Relaxed structures: MgZnCd2O4

Biaxial strain was applied to MgZnCd2O4 in the (010) plane. Positive strain is tensile. Indices refer to the conventional cell of the ordered crystal (Cmc21). The atoms and the rest of the lattice relaxed, so that the only stress is the imposed one.

MgZnCd2O4 (Cmc21), -1.2% biaxial strain in the (010) plane, relaxed in r2SCAN (VASP):
{"group": "Cmc2_1", "cell": {"a": 6.698, "b": 12.199, "c": 5.42}, "sites": [["Cd", "8b", 0.2496, 0.3351, 0.4957], ["Mg", "4a", 0, 0.42, 0.0013], ["O", "4a", 0, 0.0674, 0.8575], ["O", "4a", 0, 0.4332, 0.3597], ["O", "8b", 0.2478, 0.3411, 0.908], ["Zn", "4a", 0, 0.0811, 0.4953]]}

MgZnCd2O4 (Cmc21), -1.2% biaxial strain in the (010) plane, relaxed in PBEsol (VASP):
{"group": "Cmc2_1", "cell": {"a": 6.691, "b": 12.163, "c": 5.417}, "sites": [["Cd", "8b", 0.2499, 0.1652, 0.9963], ["Mg", "4a", 0, 0.4197, 0.0021], ["O", "4a", 0, 0.0678, 0.8569], ["O", "4a", 0, 0.4323, 0.3621], ["O", "8b", 0.2488, 0.3409, 0.9066], ["Zn", "4a", 0, 0.0812, 0.4943]]}

MgZnCd2O4 (Cmc21), -2.4% biaxial strain in the (010) plane, relaxed in r2SCAN (VASP):
{"group": "Cmc2_1", "cell": {"a": 6.616, "b": 12.374, "c": 5.354}, "sites": [["Cd", "8b", 0.2497, 0.3337, 0.4924], ["Mg", "4a", 0, 0.4208, 0.0006], ["O", "4a", 0, 0.0664, 0.8599], ["O", "4a", 0, 0.4341, 0.3625], ["O", "8b", 0.2477, 0.3402, 0.9099], ["Zn", "4a", 0, 0.0803, 0.4937]]}

MgZnCd2O4 (Cmc21), -2.4% biaxial strain in the (010) plane, relaxed in PBEsol (VASP):
{"group": "Cmc2_1", "cell": {"a": 6.61, "b": 12.338, "c": 5.352}, "sites": [["Cd", "8b", 0.2499, 0.1666, 0.9931], ["Mg", "4a", 0, 0.4203, 0.0012], ["O", "4a", 0, 0.0668, 0.8593], ["O", "4a", 0, 0.4332, 0.3647], ["O", "8b", 0.2487, 0.3399, 0.9085], ["Zn", "4a", 0, 0.0803, 0.4929]]}

MgZnCd2O4 (Cmc21), -3.6% biaxial strain in the (010) plane, relaxed in r2SCAN (VASP):
{"group": "Cmc2_1", "cell": {"a": 6.535, "b": 12.549, "c": 5.288}, "sites": [["Cd", "8b", 0.2496, 0.3321, 0.4888], ["Mg", "4a", 0, 0.4216, 0.9996], ["O", "4a", 0, 0.0658, 0.8627], ["O", "4a", 0, 0.4347, 0.3655], ["O", "8b", 0.2478, 0.3395, 0.9119], ["Zn", "4a", 0, 0.079, 0.4921]]}

MgZnCd2O4 (Cmc21), -3.6% biaxial strain in the (010) plane, relaxed in PBEsol (VASP):
{"group": "Cmc2_1", "cell": {"a": 6.529, "b": 12.514, "c": 5.286}, "sites": [["Cd", "8b", 0.2499, 0.1679, 0.9895], ["Mg", "4a", 0, 0.4211, 0], ["O", "4a", 0, 0.0658, 0.8621], ["O", "4a", 0, 0.434, 0.3675], ["O", "8b", 0.2487, 0.3389, 0.9106], ["Zn", "4a", 0, 0.0795, 0.4915]]}

MgZnCd2O4 (Cmc21), -3.6% biaxial strain in the (010) plane, other dimensions held, relaxed in r2SCAN (VASP):
{"group": "Cmc2_1", "cell": {"a": 6.535, "b": 12.021, "c": 5.288}, "sites": [["Cd", "8b", 0.2498, 0.3357, 0.4954], ["Mg", "4a", 0, 0.4192, 0.0006], ["O", "4a", 0, 0.0656, 0.8564], ["O", "4a", 0, 0.4351, 0.3598], ["O", "8b", 0.2469, 0.3395, 0.9108], ["Zn", "4a", 0, 0.0824, 0.4921]]}

MgZnCd2O4 (Cmc21), -3.6% biaxial strain in the (010) plane, other dimensions held, relaxed in PBEsol (VASP):
{"group": "Cmc2_1", "cell": {"a": 6.529, "b": 11.984, "c": 5.286}, "sites": [["Cd", "8b", 0.2497, 0.1644, 0.9961], ["Mg", "4a", 0, 0.4187, 0.0013], ["O", "4a", 0, 0.0659, 0.8557], ["O", "4a", 0, 0.4343, 0.3619], ["O", "8b", 0.2478, 0.3391, 0.9094], ["Zn", "4a", 0, 0.0825, 0.4914]]}
